Relaxed structures: W2MoSi6

Biaxial strain was applied to W2MoSi6 in the (001) plane. Positive strain is tensile. Indices refer to the conventional cell of the ordered crystal (C222). On the hexagonal axes of the simpler crystal in which Mo and W aren't told apart, (001) is of the type {0001}. The atoms and the rest of the lattice relaxed, so that the only stress is the imposed one.

W2MoSi6 (C222), -1% biaxial strain in the (001) plane, relaxed in PBE (GPAW):
{"group": "C222", "cell": {"a": 4.57, "b": 7.925, "c": 6.681}, "sites": [["Mo", "2c", 0, 0.5, 0.5], ["Si", "4h", 0, 0.1631, 0.5], ["Si", "8l", 0.2467, 0.0819, 0.1674], ["W", "4k", 0.25, 0.25, 0.833]]}

W2MoSi6 (C222), -0.5% biaxial strain in the (001) plane, relaxed in PBE (GPAW):
{"group": "C222", "cell": {"a": 4.593, "b": 7.965, "c": 6.659}, "sites": [["Mo", "2c", 0, 0.5, 0.5], ["Si", "4h", 0, 0.1631, 0.5], ["Si", "8l", 0.2467, 0.0818, 0.1674], ["W", "4k", 0.25, 0.25, 0.833]]}

W2MoSi6 (C222), +0.5% biaxial strain in the (001) plane, relaxed in PBE (GPAW):
{"group": "C222", "cell": {"a": 4.64, "b": 8.045, "c": 6.615}, "sites": [["Mo", "2c", 0, 0.5, 0.5], ["Si", "4h", 0, 0.1629, 0.5], ["Si", "8l", 0.2466, 0.0818, 0.1674], ["W", "4k", 0.25, 0.25, 0.8331]]}

W2MoSi6 (C222), +1% biaxial strain in the (001) plane, relaxed in PBE (GPAW):
{"group": "C222", "cell": {"a": 4.663, "b": 8.085, "c": 6.594}, "sites": [["Mo", "2c", 0, 0.5, 0.5], ["Si", "4h", 0, 0.1628, 0.5], ["Si", "8l", 0.2465, 0.0817, 0.1673], ["W", "4k", 0.25, 0.25, 0.8331]]}

W2MoSi6 (C222), +1% biaxial strain in the (001) plane, other dimensions held, relaxed in PBE (GPAW):
{"group": "C222", "cell": {"a": 4.663, "b": 8.085, "c": 6.636}, "sites": [["Mo", "2c", 0, 0.5, 0.5], ["Si", "4h", 0, 0.1629, 0.5], ["Si", "8l", 0.2467, 0.0818, 0.1673], ["W", "4k", 0.25, 0.25, 0.8331]]}
